Relaxed structures: ZrO2

Films of ZrO2 with (110) faces were cut to different thicknesses. Each has the bulk's composition, and bare surfaces. The in-plane lattice was held at the bulk's, and all atoms relaxed.

The (110) surface of ZrO2 (I41/amd), 4.3 Å film, relaxed in PBE (Quantum ESPRESSO):
9
Lattice="5.702 0 0 -2.851 5.3793 0 0 0 15.8523" pbc="T T F"
O 1.588 0.709 6.455
O 1.263 4.67 6.455
Zr 1.426 2.69 6.634
Zr 2.851 0 7.926
O 2.851 2.462 7.926
O 0 2.918 7.926
Zr -1.426 2.69 9.218
O 4.114 0.709 9.398
O -1.263 4.67 9.398

The (110) surface of ZrO2 (I41/amd), 5.7 Å film, relaxed in PBE (Quantum ESPRESSO):
12
Lattice="5.702 0 0 -2.851 5.3793 0 0 0 17.2784" pbc="T T F"
O 1.553 0.777 6.324
O 1.298 4.602 6.324
Zr 1.426 2.69 6.872
Zr 2.851 0 7.633
O 2.894 2.237 8.073
O -0.043 3.142 8.073
O 4.233 0.452 9.205
O -1.382 4.927 9.205
Zr -1.426 2.69 9.646
Zr 0 0 10.406
O -0.127 1.912 10.955
O 2.978 3.467 10.955

The (110) surface of ZrO2 (I41/amd), 7.1 Å film, relaxed in PBE (Quantum ESPRESSO):
15
Lattice="5.702 0 0 -2.851 5.3793 0 0 0 18.7046" pbc="T T F"
O 1.541 0.709 6.397
O 1.311 4.67 6.397
Zr 1.426 2.69 6.711
Zr 2.851 0 7.778
O 2.891 2.259 7.914
O -0.04 3.12 7.914
O 4.277 0.546 9.352
Zr -1.426 2.69 9.352
O -1.426 4.833 9.352
O -0.04 2.259 10.791
O 2.891 3.12 10.791
Zr 0 0 10.927
Zr 1.426 2.69 11.993
O 1.311 0.709 12.308
O 1.541 4.67 12.308
